Crystal record: NbIrPb (F-43m)

NbIrPb was derived from NbIrSn (F-43m) by replacing Sn by Pb.

How was it computed?
r2SCAN: meta-GGA DFT (VASP), gave the structure
HSE06: hybrid DFT (VASP), at the r2SCAN geometry

Computing times, on virtual CPUs of a shared Intel Xeon server
Method | k-points | One run
r2SCAN (VASP) | 8×8×8 | not given
mBJ (VASP) | 8×8×8 | not given
TASK (GPAW) | 8×8×8 | 40 s on 2 CPUs
HSE06 (VASP) | 5×5×5 | not given
N12-SX (VASP) | 5×5×5 | not given
RPA@r2SCAN (VASP) | n/a | not given
PBEsol+DMFT (w2dynamics) | 16×16×16 | not given
One run is the wall time to compute the 3-atom cell from scratch, at fixed geometry with those k-points, plus any analysis of its bands, orbitals and charges, which differs between methods. The RPA's time for a cell covers about twenty starts of its program, on the primitive cell and several k-meshes, which count as one run. DMFT's k-points and times are for primitive cells, which can have fewer atoms, and one run covers its bands and all the iterations of its loop.

Spin-orbit coupling is left out of the gap, though the crystal holds Ir and Pb. A mobility here is the drift mobility that phonons alone allow, with no impurities, defects or alloy disorder; a Hall mobility can be 0.6 to 2 times that. It is from the Boltzmann equation at the r2SCAN geometry, with bands fitted to a separate HSE06 run and spin–orbit coupling added. The phonons and couplings are PBEsol's, as the program for them takes no meta-GGA. The phonons are adjusted to match the speeds of sound and zone-centre vibrations of r2SCAN (VASP), and PBEsol's permittivity is lowered by a rule tuned to measured ones. In tests with r2SCAN the mobility was 0.7 to 1.2 times the highest measured one for the purest crystals (Si, Ge, GaAs and InP). Across 33 crystals this ratio was typically 1.3, as it was with PBEsol, and between 0.8 and 5 in four cases out of five. A change of under about 10% can be numerical. For holes, two kinds of valley lie so close in energy that HSE06's usual error could change the mobility greatly.

Where are the atoms?
The crystal is cubic (F-43m). Its primitive cell in POSCAR format:
NbIrPb
1.0
0 3.1461 3.1461
3.1461 0 3.1461
3.1461 3.1461 0
Nb Pb Ir
1 1 1
Direct
0 0 0
0.5 0.5 0.5
0.75 0.75 0.75

What does the calculation predict?
Property | Method and value
Band gap (eV) | r2SCAN gives 0.96, HSE06 gives 1.41
Formation energy (eV/atom) | r2SCAN gives −0.299
Volume per atom (Å³) | r2SCAN gives 20.76
Electron mobility at 300 K (mean over directions), in cm²/(V s) | r2SCAN gives 404

In r2SCAN the gap is indirect; the valence edge is mainly Ir d and Nb d; the conduction edge is mainly Nb d. Local-orbital LDA in the program SIESTA disagrees on the formation energy, giving −0.088 eV/atom. The machine-learned potential MACE-MPA-0 disagrees on the formation energy, giving −0.094 eV/atom. Dynamical mean-field theory (PBEsol+DMFT in w2dynamics; U = 3 eV and J = 0.48 eV on Nb d) describes the paramagnet at 600 K. Such results depend on U and J, and a gap is typically 0.6 eV off. The paramagnet is an insulator, whose states are 50% Nb d just below the gap and 79% just above. It has a gap of about 0.7 eV and no large unscreened d moment.

What is known of its stability?
At 0 K, r2SCAN finds no imaginary vibration at the zone centre. The RPA's numerical error is about 5 meV per atom in a crystal with a clear gap and 15 in one without, or at times three times that, so it doesn't resolve smaller differences. In RPA@r2SCAN (VASP), at the r2SCAN geometry, this crystal's formation energy from the elements is −0.223 eV/atom.